Relaxed structures: YSi2

One point defect at a time was put into YSi2: Si vacancy; Y vacancy; C interstitial. The perfect cell has 24 atoms. Its lattice was held, and the atoms relaxed.

A neutral Si vacancy in YSi2 (P6/mmm), 24-atom cell, relaxed in PBEsol (VASP):
{"group": "P-6m2", "cell": {"a": 8.143, "c": 7.779}, "sites": [["Si", "1a", 0, 0, 0], ["Si", "1e", "2/3", "1/3", 0], ["Si", "1f", "2/3", "1/3", 0.5], ["Si", "3j", 0.1682, 0.3364, 0], ["Si", "3j", 0.5002, 0.0004, 0], ["Si", "3k", 0.0064, 0.5032, 0.5], ["Si", "3k", 0.1545, 0.309, 0.5], ["Y", "2h", "1/3", "2/3", 0.2513], ["Y", "6n", 0.3368, 0.1684, 0.247]]}

A neutral Y vacancy in YSi2 (P6/mmm), 24-atom cell, relaxed in PBEsol (VASP):
{"group": "P6/mmm", "cell": {"a": 8.143, "c": 7.779}, "sites": [["Si", "4h", "1/3", "2/3", 0.254], ["Si", "12o", 0.1661, 0.3322, 0.2433], ["Y", "1b", 0, 0, 0.5], ["Y", "3f", 0, 0.5, 0], ["Y", "3g", 0, 0.5, 0.5]]}

A neutral C interstitial in YSi2 (P6/mmm), 24-atom cell, relaxed in PBEsol (VASP):
{"group": "Amm2", "cell": {"a": 7.779, "b": 8.143, "c": 14.104}, "sites": [["C", "2a", 0, 0, 0.1688], ["Si", "4c", 0.2334, 0, 0.1688], ["Si", "4c", 0.2527, 0, 0.6698], ["Si", "4c", 0.2551, 0, 0.3396], ["Si", "4c", 0.2636, 0, 0.8354], ["Si", "8f", 0.2527, 0.2485, 0.9183], ["Si", "8f", 0.2551, 0.2438, 0.5834], ["Y", "2a", 0, 0, 0.5021], ["Y", "2a", 0, 0, 0.9951], ["Y", "2b", 0.5, 0, 0.0082], ["Y", "2b", 0.5, 0, 0.5021], ["Y", "4d", 0, 0.2395, 0.7556], ["Y", "4e", 0.5, 0.2407, 0.249]]}
